Monoclinic La5As3PSb from first principles

La5As3PSb was derived from La5P4Sb (C2/m) by replacing 75% of the P by As in an ordered pattern.

How was it computed?
PBEsol: plane-wave DFT (VASP), gave the structure
MACE-MPA-0: machine-learned potential, relaxed for itself
r2SCAN: meta-GGA DFT (VASP), at the PBEsol geometry
TASK: meta-GGA DFT (VASP), at the PBEsol geometry

Computing times, on virtual CPUs of a shared Intel Xeon server
Method | k-points | One run
PBEsol (VASP) | 8×8×8 | 3.7 min on 16 CPUs
r2SCAN (VASP) | 8×8×8 | 23 min on 8 CPUs
TASK (VASP) | 8×8×8 | 13 min on 8 CPUs
MACE-MPA-0 | n/a | under 1 s on 1 CPU
One run is the wall time to compute the 10-atom cell from scratch, at fixed geometry with those k-points, plus any analysis of its bands, orbitals and charges, which differs between methods.

Spin-orbit coupling is left out of the properties listed below, though the crystal holds Sb. The formation energy's elemental references include orthorhombic P. TASK is a meta-GGA for band gaps, whose exchange depends strongly on the kinetic energy density, with LDA correlation. The density of states is a broadened average over interpolated bands, and can be 20% or more from the value at the Fermi level itself.

Where are the atoms?
The crystal is monoclinic, Cm (No. 8), with a = 14.419 Å, b = 4.342 Å, c = 10.686 Å, β = 119.6°. Its sites are As 2a (0.7974, 0, 0.7031), 2a (0.2024, 0, 0.2955), 2a (0.5976, 0, 0.9005); P 2a (0.4016, 0, 0.1001); Sb 2a (0.0011, 0, 0.5009); La 2a (0.9979, 0, 0.0019), 2a (0.7991, 0, 0.1900), 2a (0.2048, 0, 0.8120), 2a (0.6041, 0, 0.3903), 2a (0.3940, 0, 0.6058).

What does the calculation predict?
Property | Method and value
Band gap (eV) | PBEsol gives 0.00, r2SCAN gives 0.00, TASK gives 0.16
Formation energy (eV/atom) | PBEsol gives −1.470, MACE-MPA-0 gives −1.502
Volume per atom (Å³) | PBEsol gives 29.09, MACE-MPA-0 gives 30.40
Bulk modulus (GPa) | MACE-MPA-0 gives 60
Density of states within 0.4 eV of E_F (states/eV per atom) | PBEsol gives 0.22, r2SCAN gives 0.14

It has no band gap in PBEsol.

What is known of its stability?
At 0 K, MACE-MPA-0 finds no imaginary vibration in a supercell of 80 atoms.